Computed properties of TaV3CN3 (P4mm)

TaV3CN3 was modelled from TaNb3CN3 (P4mm; itself made from NbN by substitution) by replacing Nb by V.

Our DFT code relaxed the cell in r2SCAN, with our DFT code's soft PAW datasets, plane waves to 500 eV, Gaussian smearing of 0.1 eV. A copy was also relaxed with the hybrid HSE06 (our DFT code) and PBEsol (our DFT code).

Computing times, on virtual CPUs of a shared AMD EPYC server
Method | k-points | One run
r2SCAN (our DFT code) | 12×12×4 | 63 s on 1 CPU
r2SCAN (VASP) | 12×12×4 | not given
PBEsol (our DFT code) | 12×12×4 | 51 s on 1 CPU
r2SCAN (our DFT code, second run) | 12×12×4 | 38 s on 1 CPU
HSE06 (our DFT code) | 10×10×3 | 2.2 min on 2 CPUs
PBEsol+DMFT (w2dynamics) | 16×16×6 | not given
One run is the wall time to compute the 8-atom cell from scratch, at fixed geometry with those k-points, plus any analysis of its bands, orbitals and charges, which differs between methods. DMFT's k-points and times are for primitive cells, which can have fewer atoms, and one run covers its bands and all the iterations of its loop.

A machine-learned potential finds that this structure, once disturbed, distorts and gains at least 8 meV per atom. The formation energy's elemental references include diamond-cubic C. HSE06 tends to make a metal's bands too wide and its moments too large, so a GGA is often nearer to measurement. The density of states is a broadened average over interpolated bands, and can be 20% or more from the value at the Fermi level itself.

The crystal is tetragonal (P4mm). Its primitive cell in extended XYZ format, in Å:
8
Lattice="2.9715 0 0 0 2.9715 0 0 0 8.4613" pbc="T T T"
C 0 0 4.299
N 0 0 8.434
N 1.486 1.486 6.337
N 1.486 1.486 2.084
V 0 0 6.334
V 1.486 1.486 4.347
V 1.486 1.486 8.296
Ta 0 0 2.176

Property | r2SCAN | HSE06 | PBEsol
Formation energy (eV/atom) | −0.984 | −0.874 | −0.982
Volume per atom (Å³) | 9.34 | 9.15 | 9.17
Bulk modulus (GPa) | n/a | n/a | 328
Density of states at E_F (states/eV per atom) | 0.74 | 0.56 | 0.73
Shear modulus (GPa) | n/a | n/a | 166
Debye temperature from elasticity (K) | n/a | n/a | 690

It has no band gap in r2SCAN, and the states at the Fermi level are mainly V d. It has none in HSE06 either. Dynamical mean-field theory (PBEsol+DMFT in w2dynamics; U = 5.8 eV and J = 0.64 eV on V d; a static U of 6 eV on N p) describes the paramagnet at 600 K. Such results depend on U and J, and some true Mott insulators stay metals. The paramagnet is a metal whose quasiparticles are damped, so its mass enhancement is rough. It has a mass enhancement of 2.2 and unscreened d moments of up to 1.4 μB. These are doubtful, since the loop parted the V sites' d counts by 0.4 electrons, which may be an artefact of its fixed density.

At 0 K, PBEsol finds no imaginary vibration at the zone centre, though the machine-learned potential PET-OMat-S finds it unstable, with imaginary vibration at the zone centre (down to 49i cm⁻¹).